Relaxed structures: SrNi3Si2

One point defect at a time was put into SrNi3Si2: Si vacancy; Ni-on-Si antisite. The perfect cell has 36 atoms. Its lattice was held, and the atoms relaxed.

SrNi3Si2 (P63/mmc), relaxed in r2SCAN:
{"group": "P6_3/mmc", "cell": {"a": 3.929, "c": 14.15}, "sites": [["Ni", "2a", 0, 0, 0], ["Ni", "4f", "1/3", "2/3", 0.5769], ["Si", "4f", "1/3", "2/3", 0.0862], ["Sr", "2b", 0, 0, 0.25]]}

SrNi3Si2 (P63/mmc), relaxed in PBEsol:
{"group": "P6_3/mmc", "cell": {"a": 3.919, "c": 13.978}, "sites": [["Ni", "2a", 0, 0, 0], ["Ni", "4f", "1/3", "2/3", 0.0786], ["Si", "4f", "1/3", "2/3", 0.5865], ["Sr", "2b", 0, 0, 0.25]]}

A neutral Si vacancy in SrNi3Si2 (P63/mmc), 36-atom cell, relaxed in r2SCAN:
{"group": "P31m", "cell": {"a": 6.806, "c": 14.15}, "sites": [["Ni", "1a", 0, 0, 0.5467], ["Ni", "1a", 0, 0, 0.9231], ["Ni", "2b", "1/3", "2/3", 0.5806], ["Ni", "2b", "1/3", "2/3", 0.9247], ["Ni", "3c", 0, 0.3327, 0.0016], ["Ni", "3c", 0, 0.3482, 0.4981], ["Ni", "3c", 0, 0.6662, 0.079], ["Ni", "3c", 0, 0.6815, 0.4228], ["Si", "1a", 0, 0, 0.0872], ["Si", "2b", "1/3", "2/3", 0.0885], ["Si", "2b", "1/3", "2/3", 0.4167], ["Si", "3c", 0, 0.6667, 0.915], ["Si", "3c", 0, 0.6738, 0.5826], ["Sr", "3c", 0, 0.3313, 0.2549], ["Sr", "3c", 0, 0.3351, 0.7487]]}

A neutral Si vacancy in SrNi3Si2 (P63/mmc), 36-atom cell, relaxed in PBEsol:
{"group": "P31m", "cell": {"a": 6.787, "c": 13.978}, "sites": [["Ni", "1a", 0, 0, 0.0792], ["Ni", "1a", 0, 0, 0.4588], ["Ni", "2b", "1/3", "2/3", 0.0769], ["Ni", "2b", "1/3", "2/3", 0.4165], ["Ni", "3c", 0, 0.3136, 0.579], ["Ni", "3c", 0, 0.3339, 0.9188], ["Ni", "3c", 0, 0.649, 0.5021], ["Ni", "3c", 0, 0.6674, 0.9983], ["Si", "1a", 0, 0, 0.9131], ["Si", "2b", "1/3", "2/3", 0.5826], ["Si", "2b", "1/3", "2/3", 0.911], ["Si", "3c", 0, 0.3255, 0.4173], ["Si", "3c", 0, 0.3333, 0.085], ["Sr", "3c", 0, 0.6645, 0.2512], ["Sr", "3c", 0, 0.6685, 0.7447]]}

A neutral Ni-on-Si antisite in SrNi3Si2 (P63/mmc), 36-atom cell, relaxed in r2SCAN:
{"group": "P31m", "cell": {"a": 6.806, "c": 14.15}, "sites": [["Ni", "1a", 0, 0, 0.4119], ["Ni", "1a", 0, 0, 0.5816], ["Ni", "1a", 0, 0, 0.9218], ["Ni", "2b", "1/3", "2/3", 0.5802], ["Ni", "2b", "1/3", "2/3", 0.9247], ["Ni", "3c", 0, 0.332, 0.4961], ["Ni", "3c", 0, 0.3322, 0.0009], ["Ni", "3c", 0, 0.6618, 0.4187], ["Ni", "3c", 0, 0.6656, 0.0777], ["Si", "1a", 0, 0, 0.0846], ["Si", "2b", "1/3", "2/3", 0.0882], ["Si", "2b", "1/3", "2/3", 0.4185], ["Si", "3c", 0, 0.6665, 0.9144], ["Si", "3c", 0, 0.6694, 0.5817], ["Sr", "3c", 0, 0.3254, 0.2545], ["Sr", "3c", 0, 0.333, 0.7482]]}

A neutral Ni-on-Si antisite in SrNi3Si2 (P63/mmc), 36-atom cell, relaxed in PBEsol:
{"group": "P31m", "cell": {"a": 6.787, "c": 13.978}, "sites": [["Ni", "1a", 0, 0, 0.0802], ["Ni", "1a", 0, 0, 0.418], ["Ni", "1a", 0, 0, 0.5893], ["Ni", "2b", "1/3", "2/3", 0.077], ["Ni", "2b", "1/3", "2/3", 0.4176], ["Ni", "3c", 0, 0.3344, 0.9206], ["Ni", "3c", 0, 0.3378, 0.5829], ["Ni", "3c", 0, 0.6679, 0.9991], ["Ni", "3c", 0, 0.6683, 0.5038], ["Si", "1a", 0, 0, 0.9152], ["Si", "2b", "1/3", "2/3", 0.5814], ["Si", "2b", "1/3", "2/3", 0.9115], ["Si", "3c", 0, 0.331, 0.4182], ["Si", "3c", 0, 0.3336, 0.0859], ["Sr", "3c", 0, 0.6673, 0.2516], ["Sr", "3c", 0, 0.6746, 0.7454]]}
